Relaxed structures: SnSiO4

In SnSiO4, every Sn atom was replaced by Ge, Zr or Hf. Each began in the structure of SnSiO4, and the atoms and the lattice relaxed within its symmetry.

ZrSiO4 (P21), relaxed in PBE (VASP):
{"group": "P2_1", "cell": {"a": 5.99, "b": 4.251, "c": 8.288, "beta": 90.03}, "sites": [["O", "2a", 0.0017, 0.2599, 0.9036], ["O", "2a", 0.2707, 0.253, 0.2827], ["O", "2a", 0.281, 0.7532, 0.7227], ["O", "2a", 0.4984, 0.7974, 0.428], ["Si", "2a", 0.4973, 0.1727, 0.3833], ["Zr", "2a", 0.0028, 0.7638, 0.8458]]}

HfSiO4 (Pmc21), relaxed in PBE (VASP):
{"group": "Pmc2_1", "cell": {"a": 5.952, "b": 8.282, "c": 4.19}, "sites": [["Hf", "2a", 0, 0.1533, 0.2619], ["O", "2a", 0, 0.0963, 0.7598], ["O", "2b", 0.5, 0.4272, 0.7939], ["O", "4c", 0.2744, 0.2788, 0.2546], ["Si", "2b", 0.5, 0.3823, 0.1753]]}

GeSiO4 (P21), held on the lattice of SnSiO4, relaxed in PBE (VASP):
{"group": "P2_1", "cell": {"a": 5.29, "b": 4.913, "c": 7.733, "beta": 90.06}, "sites": [["Ge", "2a", 0.0337, 0.2003, 0.1328], ["O", "2a", 0.0136, 0.8531, 0.0721], ["O", "2a", 0.1792, 0.7697, 0.6996], ["O", "2a", 0.3377, 0.2575, 0.2168], ["O", "2a", 0.4909, 0.1127, 0.545], ["Si", "2a", 0.4655, 0.8066, 0.6232]]}
